Computed properties of LiMgHgBi (F-43m)

The starting structure is a calculated one from the Alexandria database (agm001380619).

Method
HSE06: hybrid DFT (VASP), gave the structure
RPA@r2SCAN: random-phase approximation (VASP), at the HSE06 geometry
PET-OMat-S: machine-learned potential, relaxed for itself
SCAN+rVV10: meta-GGA DFT (VASP), relaxed for itself

Computing times, on virtual CPUs of a shared Intel Xeon server
Method | k-points | One run
HSE06 (VASP) | 5×5×5 | not given
r2SCAN (VASP) | 8×8×8 | not given
r2SCAN+D3(BJ) (GPAW) | 8×8×8 | 2.1 min on 2 CPUs
SCAN+rVV10 (VASP) | 8×8×8 | not given
RPA@r2SCAN (VASP) | n/a | not given
PET-OMat-S | n/a | under 1 s on 1 CPU
One run is the wall time to compute the 4-atom cell from scratch, at fixed geometry with those k-points, plus any analysis of its bands, orbitals and charges, which differs between methods. Semilocal runs correct the energies, forces and stresses of HSE06 (VASP) for a coarse k-mesh, and a single run's time leaves them out. The RPA's time for a cell covers about twenty starts of its program, on the primitive cell and several k-meshes, which count as one run.

Spin-orbit coupling is left out of the properties listed below, though the crystal holds Bi and Hg. The RPA's numerical error is about 5 meV per atom in a crystal with a clear gap and 15 in one without, or at times three times that, so it doesn't resolve smaller differences. SCAN+rVV10 is the meta-GGA SCAN with nonlocal correlation for dispersion forces. SCAN+rVV10 typically makes a semiconductor's gap 0.8 eV too narrow.

Structure
The crystal is cubic, F-43m (No. 216), with a = 7.152 Å. Its sites are Li 4a (0, 0, 0); Mg 4b (0, 0, 1/2); Hg 4c (1/4, 1/4, 1/4); Bi 4d (1/4, 1/4, 3/4).

Properties
Property | Method and value
Band gap (eV) | HSE06 gives 0.14, SCAN+rVV10 gives 0.02
Formation energy (eV/atom) | HSE06 gives −0.364, RPA@r2SCAN gives −0.347, PET-OMat-S gives −0.325, SCAN+rVV10 gives −0.409
Volume per atom (Å³) | HSE06 gives 22.87, PET-OMat-S gives 23.23, SCAN+rVV10 gives 21.76
Bulk modulus (GPa) | PET-OMat-S gives 40
Shear modulus (GPa) | PET-OMat-S gives 13
Debye temperature from elasticity (K) | PET-OMat-S gives 150
Highest TO phonon at Γ (cm⁻¹) | PET-OMat-S gives 193

The HSE06 gap is so narrow that the bands may be crossed or inverted. PBEsol in the program VASP disagrees on the Debye temperature from elasticity, giving 198 K. Local-orbital WC in the program SIESTA disagrees on the Debye temperature from elasticity, giving 192 K.

Stability
At 0 K, PBEsol in the program VASP finds no imaginary vibration at the zone centre.